KHgTlCl6 (P312)

This crystal was built from CsHgTlCl6 (P312) by replacing Cs by K.

How was it computed?
Structure relaxed by HSE06 in the program VASP. Also run on that structure: r2SCAN+SOC (VASP). Relaxed separately: r2SCAN (VASP).

Computing times, on virtual CPUs of a shared Intel Xeon server
Method | k-points | One run
HSE06 (VASP) | 2×2×2 | 5.1 min on 1 CPU
r2SCAN (VASP) | 4×4×3 | 2.3 min on 1 CPU
r2SCAN+SOC (VASP) | 4×4×3 | 11 min on 2 CPUs
TASK (VASP) | 4×4×3 | 11 min on 1 CPU
HSE12s (VASP) | 3×3×3 | 5.7 min on 6 CPUs
One run is the wall time to compute the 9-atom cell from scratch, at fixed geometry with those k-points, plus any analysis of its bands, orbitals and charges, which differs between methods. Semilocal runs correct the energies, forces and stresses of HSE06 (VASP) and HSE12s (VASP) for a coarse k-mesh, and a single run's time leaves them out.

The HSE06 k-mesh is coarse, which can put its gap about 0.1 eV off.

Where are the atoms?
data_KHgTlCl6
_symmetry_space_group_name_H-M 'P312'
_symmetry_Int_Tables_number 149
_cell_length_a 6.869
_cell_length_b 6.869
_cell_length_c 6.915
_cell_angle_alpha 90
_cell_angle_beta 90
_cell_angle_gamma 120
loop_
_atom_site_label
_atom_site_fract_x
_atom_site_fract_y
_atom_site_fract_z
Cl1 0.0094 0.3743 0.283
K1 0 0 0
Hg1 0.6667 0.3333 0.5
Tl1 0.3333 0.6667 0.5

K has 6 Cl at 3.21 Å; Tl has 6 Cl at 2.60 Å; Hg has 6 Cl at 2.69 Å.

What is known of its stability?
At 0 K, PBEsol in the program VASP finds no imaginary vibration at the zone centre, though the machine-learned potential PET-OMAD-S finds a vibration that is very soft or unstable.

What does the calculation predict?
Property | HSE06 | r2SCAN | r2SCAN+SOC
Band gap (eV) | 3.32 | 2.42 | 2.47
Formation energy (eV/atom) | −1.025 | −1.140 | n/a
Volume per atom (Å³) | 31.40 | 30.64 | n/a
Bulk modulus (GPa) | 15 | 17 | n/a
Harmonic-mean electron mass (m_e) | n/a | 0.787 | 0.787
Shear modulus (GPa) | 3 | 5 | n/a

In HSE06 the gap is indirect; the conduction edge is mainly Tl s and Cl p. TASK in the program VASP disagrees on the harmonic-mean electron mass, giving 1.759 m_e. TASK in the program GPAW has no result, as it didn't converge within the allowed steps.